Relaxed structures: TaAl2

In TaAl2, one Ta atom in 8 was replaced by Ti, Mn or Zr. All runs used one cell of 24 atoms, in which the atoms and the lattice relaxed.

TaAl2 (Pnma), relaxed in SG4 (VASP):
{"group": "Pnma", "cell": {"a": 5.667, "b": 3.815, "c": 8.839}, "sites": [["Al", "4c", 0.1212, 0.75, 0.4301], ["Al", "4c", 0.1434, 0.75, 0.7635], ["Ta", "4c", 0.1209, 0.75, 0.1024]]}

TaAl2 (Pnma), relaxed in r2SCAN+rVV10 (our DFT code):
{"group": "Pnma", "cell": {"a": 5.665, "b": 3.819, "c": 8.829}, "sites": [["Al", "4c", 0.1213, 0.25, 0.4307], ["Al", "4c", 0.1432, 0.25, 0.7635], ["Ta", "4c", 0.1213, 0.25, 0.1032]]}

TaAl2 (Pnma), relaxed in HSE12s (our DFT code):
{"group": "Pnma", "cell": {"a": 5.656, "b": 3.831, "c": 8.86}, "sites": [["Al", "4c", 0.1222, 0.25, 0.4329], ["Al", "4c", 0.1442, 0.25, 0.7657], ["Ta", "4c", 0.1219, 0.25, 0.105]]}

Ti substituting for Ta in TaAl2 (Pnma), 1 in 8, relaxed in r2SCAN (our DFT code):
24
Lattice="-5.6556 3.836 0.0031 5.6556 3.836 -0.0031 0.0049 -3.836 -8.8389" pbc="T T T"
Al -3.507 -0.959 -8.224
Al 2.148 -0.959 -8.227
Ta -0.678 -0.959 -7.924
Ta -0.678 2.877 -7.924
Al -4.836 0.959 -6.737
Al 0.818 0.959 -6.744
Al -2.009 0.959 -6.503
Al 3.645 0.959 -6.521
Ta -3.498 2.882 -5.327
Ta 2.158 2.872 -5.33
Al -0.684 -0.96 -5.027
Al -0.684 2.878 -5.027
Al 0.684 0.959 -3.792
Al 0.693 4.795 -3.804
Ti -2.161 0.959 -3.514
Ta 3.507 0.959 -3.512
Al -3.632 2.865 -2.332
Al 2.024 2.889 -2.335
Al -0.818 2.867 -2.1
Al 4.837 2.888 -2.103
Ta 0.684 0.959 -0.912
Ta 0.679 4.795 -0.914
Al -2.143 4.795 -0.61
Al 3.51 4.795 -0.623

Ti substituting for Ta in TaAl2 (Pnma), 1 in 8, relaxed in PBEsol (our DFT code):
24
Lattice="-5.6419 3.8235 0.0019 5.6419 3.8235 -0.0019 0.0031 -3.8235 -8.8265" pbc="T T T"
Al -3.501 -0.956 -8.209
Al 2.141 -0.956 -8.21
Ta -0.676 -0.956 -7.92
Ta -0.676 2.868 -7.92
Al -4.827 0.956 -6.727
Al 0.814 0.956 -6.734
Al -2.007 0.956 -6.494
Al 3.635 0.956 -6.51
Ta -3.489 2.872 -5.314
Ta 2.153 2.863 -5.316
Al -0.686 -0.956 -5.024
Al -0.686 2.867 -5.024
Al 0.682 0.956 -3.781
Al 0.692 4.779 -3.795
Ti -2.158 0.956 -3.514
Ta 3.496 0.956 -3.513
Al -3.622 2.854 -2.33
Al 2.02 2.881 -2.332
Al -0.816 2.857 -2.098
Al 4.826 2.878 -2.1
Ta 0.681 0.956 -0.906
Ta 0.675 4.779 -0.906
Al -2.137 4.779 -0.615
Al 3.502 4.779 -0.625

Ti substituting for Ta in TaAl2 (Pnma), 1 in 8, relaxed in r2SCAN+rVV10 (our DFT code):
24
Lattice="-5.6477 3.8284 0.0029 5.6477 3.8284 -0.0029 0.0045 -3.8284 -8.8214" pbc="T T T"
Al -3.502 -0.958 -8.206
Al 2.146 -0.957 -8.209
Ta -0.676 -0.957 -7.91
Ta -0.676 2.872 -7.91
Al -4.83 0.957 -6.722
Al 0.816 0.957 -6.729
Al -2.007 0.957 -6.492
Al 3.639 0.957 -6.509
Ta -3.493 2.876 -5.315
Ta 2.155 2.867 -5.318
Al -0.683 -0.958 -5.019
Al -0.683 2.872 -5.019
Al 0.682 0.957 -3.783
Al 0.691 4.786 -3.795
Ti -2.158 0.957 -3.508
Ta 3.502 0.957 -3.506
Al -3.626 2.859 -2.326
Al 2.021 2.884 -2.329
Al -0.817 2.86 -2.098
Al 4.831 2.882 -2.1
Ta 0.683 0.957 -0.909
Ta 0.676 4.786 -0.911
Al -2.14 4.786 -0.61
Al 3.505 4.786 -0.623

Ti substituting for Ta in TaAl2 (Pnma), 1 in 8, relaxed in HSE06 (our DFT code):
24
Lattice="-5.6443 3.8405 0.0055 5.6443 3.8405 -0.0055 0.0086 -3.8405 -8.8629" pbc="T T T"
Al -3.501 -0.96 -8.261
Al 2.143 -0.96 -8.266
Ta -0.678 -0.961 -7.931
Ta -0.678 2.881 -7.931
Al -4.818 0.96 -6.773
Al 0.825 0.96 -6.784
Al -1.997 0.96 -6.506
Al 3.645 0.96 -6.525
Ta 2.155 2.877 -5.355
Ta -3.489 2.884 -5.35
Al -0.685 -0.96 -5.024
Al -0.685 2.88 -5.024
Al 0.686 0.96 -3.813
Al 0.694 4.801 -3.826
Ti -2.156 0.96 -3.514
Ta 3.503 0.96 -3.511
Al -3.628 2.867 -2.354
Al 2.017 2.894 -2.359
Al -0.821 2.867 -2.09
Al 4.823 2.894 -2.096
Ta 0.688 0.96 -0.929
Ta 0.682 4.801 -0.932
Al -2.132 4.801 -0.593
Al 3.508 4.801 -0.608

Ti substituting for Ta in TaAl2 (Pnma), 1 in 8, relaxed in HSE12s (our DFT code):
24
Lattice="-5.6403 3.8381 0.0063 5.6403 3.8381 -0.0063 0.0099 -3.8381 -8.8534" pbc="T T T"
Al 2.144 -0.96 -8.256
Al -3.496 -0.959 -8.25
Ta -0.674 -0.96 -7.924
Ta -0.674 2.879 -7.924
Al -4.813 0.96 -6.763
Al 0.827 0.96 -6.775
Al -1.993 0.96 -6.5
Al 3.645 0.96 -6.519
Ta -3.484 2.881 -5.341
Ta 2.156 2.876 -5.347
Al -0.681 -0.96 -5.02
Al -0.681 2.879 -5.02
Al 0.685 0.96 -3.808
Al 0.692 4.798 -3.821
Ti -2.155 0.96 -3.513
Ta 3.5 0.96 -3.509
Al 2.013 2.892 -2.356
Al -3.627 2.866 -2.35
Al -0.822 2.864 -2.09
Al 4.818 2.893 -2.096
Ta 0.686 0.96 -0.926
Ta 0.68 4.798 -0.929
Al -2.132 4.798 -0.594
Al 3.504 4.798 -0.608

Mn substituting for Ta in TaAl2 (Pnma), 1 in 8, spin-polarized, relaxed in r2SCAN (our DFT code):
24
Lattice="-5.6538 3.8343 0.0027 5.6538 3.8343 -0.0027 0.0041 -3.8343 -8.7857" pbc="T T T"
Al -3.513 -0.966 -8.169
Al 2.141 -0.952 -8.172
Ta -0.684 -0.961 -7.878
Ta -0.684 2.878 -7.878
Al -4.84 0.959 -6.673
Al 0.797 0.959 -6.688
Al -2.026 0.959 -6.459
Al 3.622 0.959 -6.488
Ta -3.504 2.893 -5.279
Ta 2.15 2.858 -5.282
Al -0.686 -0.963 -4.997
Al -0.686 2.88 -4.997
Al 0.705 4.793 -3.772
Al 0.7 0.959 -3.739
Mn -2.081 0.959 -3.524
Ta 3.5 0.959 -3.479
Al -3.617 2.82 -2.343
Al 2.036 2.931 -2.346
Al -0.812 2.839 -2.114
Al 4.842 2.913 -2.117
Ta 0.703 0.959 -0.895
Ta 0.638 4.793 -0.897
Al -2.154 4.793 -0.615
Al 3.5 4.793 -0.631

Mn substituting for Ta in TaAl2 (Pnma), 1 in 8, spin-polarized, relaxed in PBEsol (our DFT code):
24
Lattice="-5.6351 3.8116 -0.0074 5.6351 3.8116 0.0074 -0.0116 -3.8116 -8.7626" pbc="T T T"
Al -3.516 -0.964 -8.152
Al 2.119 -0.942 -8.145
Ta -0.694 -0.954 -7.863
Ta -0.694 2.86 -7.863
Al -4.838 0.953 -6.668
Al 0.778 0.953 -6.675
Al 3.602 0.953 -6.456
Al -2.039 0.953 -6.43
Ta 2.121 2.836 -5.259
Ta -3.514 2.882 -5.267
Al -0.714 -0.934 -4.971
Al -0.714 2.84 -4.971
Al 0.695 4.765 -3.775
Al 0.68 0.953 -3.722
Mn -2.049 0.953 -3.475
Ta 3.476 0.953 -3.467
Al -3.593 2.785 -2.36
Al 2.042 2.932 -2.352
Al -0.809 2.815 -2.119
Al 4.826 2.902 -2.112
Ta 0.711 0.953 -0.892
Ta 0.632 4.765 -0.894
Al -2.145 4.765 -0.626
Al 3.496 4.765 -0.637

Mn substituting for Ta in TaAl2 (Pnma), 1 in 8, spin-polarized, relaxed in r2SCAN+rVV10 (our DFT code):
24
Lattice="-5.6453 3.8267 0.0025 5.6453 3.8267 -0.0025 0.0038 -3.8267 -8.7681" pbc="T T T"
Al -3.508 -0.964 -8.151
Al 2.137 -0.949 -8.154
Ta -0.683 -0.959 -7.863
Ta -0.683 2.872 -7.863
Al -4.833 0.957 -6.659
Al 0.795 0.957 -6.673
Al 3.617 0.957 -6.475
Al -2.024 0.957 -6.448
Ta -3.498 2.887 -5.267
Ta 2.147 2.853 -5.27
Al -0.685 -0.96 -4.987
Al -0.685 2.873 -4.987
Al 0.704 4.783 -3.764
Al 0.698 0.957 -3.73
Mn -2.077 0.957 -3.516
Ta 3.494 0.957 -3.472
Al -3.611 2.814 -2.337
Al 2.035 2.926 -2.34
Al -0.81 2.833 -2.112
Al 4.836 2.908 -2.114
Ta 0.702 0.957 -0.892
Ta 0.636 4.783 -0.893
Al -2.152 4.783 -0.615
Al 3.494 4.783 -0.632

Mn substituting for Ta in TaAl2 (Pnma), 1 in 8, spin-polarized, relaxed in HSE06 (our DFT code):
24
Lattice="-5.6529 3.8464 0.0071 5.6529 3.8464 -0.0071 0.011 -3.8464 -8.8312" pbc="T T T"
Al -3.509 -0.963 -8.223
Al 2.144 -0.96 -8.23
Ta -0.679 -0.963 -7.905
Ta -0.679 2.886 -7.905
Al -4.831 0.962 -6.716
Al 0.81 0.962 -6.742
Al -2.015 0.962 -6.489
Al 3.628 0.962 -6.521
Ta -3.496 2.905 -5.318
Ta 2.157 2.865 -5.326
Al -0.672 -0.984 -5.026
Al -0.672 2.907 -5.026
Al 0.717 0.962 -3.776
Al 0.707 4.808 -3.789
Mn -2.096 0.962 -3.561
Ta 3.507 0.962 -3.49
Al -3.634 2.847 -2.359
Al 2.018 2.923 -2.366
Al -0.816 2.859 -2.088
Al 4.837 2.91 -2.095
Ta 0.699 0.962 -0.911
Ta 0.652 4.808 -0.912
Al -2.148 4.808 -0.596
Al 3.503 4.808 -0.605

Mn substituting for Ta in TaAl2 (Pnma), 1 in 8, spin-polarized, relaxed in HSE12s (our DFT code):
24
Lattice="-5.6545 3.85 0.005 5.6545 3.85 -0.005 0.0076 -3.85 -8.8372" pbc="T T T"
Al -3.512 -0.964 -8.231
Al 2.142 -0.961 -8.236
Ta -0.682 -0.963 -7.91
Ta -0.682 2.888 -7.91
Al -4.833 0.963 -6.722
Al 0.808 0.962 -6.747
Al -2.02 0.963 -6.504
Al 3.626 0.962 -6.531
Ta -3.499 2.912 -5.33
Ta 2.155 2.863 -5.335
Al -0.67 -0.994 -5.039
Al -0.67 2.919 -5.039
Al 0.723 0.963 -3.781
Al 0.699 4.812 -3.787
Mn -2.102 0.962 -3.575
Ta 3.506 0.962 -3.492
Al -3.644 2.858 -2.357
Al 2.011 2.917 -2.362
Al -0.815 2.875 -2.073
Al 4.839 2.9 -2.078
Ta 0.695 0.962 -0.91
Ta 0.658 4.812 -0.908
Al -2.149 4.813 -0.593
Al 3.505 4.812 -0.598

Zr substituting for Ta in TaAl2 (Pnma), 1 in 8, relaxed in r2SCAN (our DFT code):
24
Lattice="-5.6797 3.8565 0.0061 5.6797 3.8565 -0.0061 0.0096 -3.8565 -8.9009" pbc="T T T"
Al -3.519 -0.958 -8.283
Al 2.161 -0.97 -8.289
Ta -0.673 -0.965 -7.979
Ta -0.673 2.893 -7.979
Al -4.852 0.964 -6.787
Al 0.831 0.964 -6.817
Al -2.017 0.964 -6.57
Al 3.668 0.964 -6.579
Ta -3.514 2.911 -5.39
Ta 2.166 2.873 -5.396
Al -0.673 -0.987 -5.088
Al -0.673 2.916 -5.088
Al 0.714 0.964 -3.85
Al 0.673 4.821 -3.829
Zr -2.166 0.964 -3.522
Ta 3.527 0.964 -3.546
Al -3.671 2.923 -2.324
Al 2.008 2.862 -2.33
Al -0.818 2.919 -2.068
Al 4.862 2.865 -2.074
Ta 0.666 0.964 -0.913
Ta 0.712 4.821 -0.922
Al -2.15 4.821 -0.601
Al 3.528 4.821 -0.586

Zr substituting for Ta in TaAl2 (Pnma), 1 in 8, relaxed in PBEsol (our DFT code):
24
Lattice="-5.6657 3.8426 0.005 5.6657 3.8426 -0.005 0.0078 -3.8426 -8.8851" pbc="T T T"
Al -3.513 -0.954 -8.264
Al 2.153 -0.967 -8.269
Ta -0.671 -0.962 -7.972
Ta -0.671 2.884 -7.972
Al -4.842 0.961 -6.775
Al 0.826 0.961 -6.803
Al -2.014 0.961 -6.558
Al 3.656 0.961 -6.567
Ta -3.505 2.9 -5.373
Ta 2.161 2.864 -5.378
Al -0.674 -0.983 -5.082
Al -0.674 2.904 -5.082
Al 0.709 0.961 -3.836
Al 0.673 4.803 -3.816
Zr -2.162 0.961 -3.522
Ta 3.515 0.961 -3.545
Al -3.66 2.911 -2.32
Al 2.006 2.853 -2.325
Al -0.815 2.908 -2.07
Al 4.851 2.856 -2.075
Ta 0.662 0.961 -0.905
Ta 0.708 4.803 -0.914
Al -2.143 4.803 -0.605
Al 3.519 4.803 -0.592

Zr substituting for Ta in TaAl2 (Pnma), 1 in 8, relaxed in SG4 (VASP):
24
Lattice="-5.6706 3.8454 0.0049 5.6706 3.8454 -0.0049 0.0077 -3.8454 -8.8878" pbc="T T T"
Al -3.515 -0.955 -8.266
Al 2.156 -0.968 -8.271
Ta -0.672 -0.963 -7.975
Ta -0.672 2.885 -7.975
Al -4.845 0.961 -6.777
Al 0.828 0.961 -6.805
Al -2.015 0.961 -6.56
Al 3.66 0.961 -6.569
Ta -3.508 2.903 -5.374
Ta 2.163 2.865 -5.379
Al -0.674 -0.983 -5.084
Al -0.674 2.906 -5.084
Al 0.709 0.961 -3.836
Al 0.673 4.807 -3.817
Zr -2.164 0.961 -3.523
Ta 3.518 0.961 -3.547
Al -3.664 2.913 -2.322
Al 2.006 2.855 -2.326
Al -0.816 2.91 -2.071
Al 4.854 2.858 -2.076
Ta 0.662 0.961 -0.905
Ta 0.708 4.807 -0.913
Al -2.146 4.807 -0.606
Al 3.522 4.807 -0.592

Zr substituting for Ta in TaAl2 (Pnma), 1 in 8, relaxed in r2SCAN+rVV10 (our DFT code):
24
Lattice="-5.6718 3.8488 0.0057 5.6718 3.8488 -0.0057 0.0089 -3.8488 -8.8827" pbc="T T T"
Al -3.514 -0.956 -8.265
Al 2.158 -0.968 -8.27
Ta -0.672 -0.963 -7.964
Ta -0.672 2.888 -7.964
Al -4.846 0.962 -6.771
Al 0.828 0.962 -6.8
Al -2.015 0.962 -6.558
Al 3.662 0.962 -6.567
Ta -3.509 2.905 -5.378
Ta 2.163 2.868 -5.383
Al -0.672 -0.985 -5.079
Al -0.672 2.91 -5.079
Al 0.711 0.962 -3.84
Al 0.671 4.811 -3.819
Zr -2.163 0.962 -3.516
Ta 3.521 0.962 -3.539
Al -3.666 2.917 -2.318
Al 2.006 2.856 -2.323
Al -0.816 2.913 -2.067
Al 4.856 2.86 -2.073
Ta 0.665 0.962 -0.91
Ta 0.709 4.811 -0.918
Al -2.147 4.811 -0.602
Al 3.523 4.811 -0.587

Zr substituting for Ta in TaAl2 (Pnma), 1 in 8, relaxed in HSE06 (our DFT code):
24
Lattice="-5.6672 3.8614 0.0076 5.6672 3.8614 -0.0076 0.0119 -3.8614 -8.9249" pbc="T T T"
Al -3.514 -0.959 -8.322
Al 2.153 -0.971 -8.329
Ta -0.675 -0.967 -7.985
Ta -0.675 2.897 -7.985
Al 0.837 0.965 -6.856
Al -4.834 0.965 -6.824
Al -2.004 0.965 -6.567
Al 3.666 0.965 -6.584
Ta -3.505 2.914 -5.415
Ta 2.162 2.878 -5.422
Al -0.674 -0.988 -5.086
Al -0.674 2.919 -5.086
Al 0.715 0.965 -3.875
Al 0.675 4.827 -3.851
Zr -2.161 0.965 -3.52
Ta 3.521 0.965 -3.545
Al 2 2.866 -2.354
Al -3.668 2.926 -2.346
Al -0.821 2.922 -2.057
Al 4.847 2.87 -2.064
Ta 0.67 0.965 -0.93
Ta 0.716 4.827 -0.94
Al -2.139 4.827 -0.583
Al 3.526 4.827 -0.575

Zr substituting for Ta in TaAl2 (Pnma), 1 in 8, relaxed in HSE12s (our DFT code):
24
Lattice="-5.6631 3.8595 0.0071 5.6631 3.8595 -0.0071 0.0111 -3.8595 -8.9171" pbc="T T T"
Al -3.51 -0.959 -8.313
Al 2.153 -0.971 -8.32
Ta -0.673 -0.966 -7.98
Ta -0.673 2.896 -7.98
Al -4.83 0.965 -6.816
Al 0.837 0.965 -6.848
Al -2.002 0.965 -6.562
Al 3.664 0.965 -6.579
Ta -3.502 2.913 -5.409
Ta 2.161 2.876 -5.416
Al -0.673 -0.988 -5.083
Al -0.673 2.918 -5.083
Al 0.713 0.965 -3.871
Al 0.674 4.824 -3.847
Zr -2.16 0.965 -3.518
Ta 3.517 0.965 -3.542
Al 1.996 2.865 -2.351
Al -3.667 2.925 -2.344
Al -0.822 2.921 -2.055
Al 4.842 2.868 -2.062
Ta 0.667 0.965 -0.928
Ta 0.713 4.824 -0.936
Al -2.139 4.824 -0.585
Al 3.522 4.824 -0.575
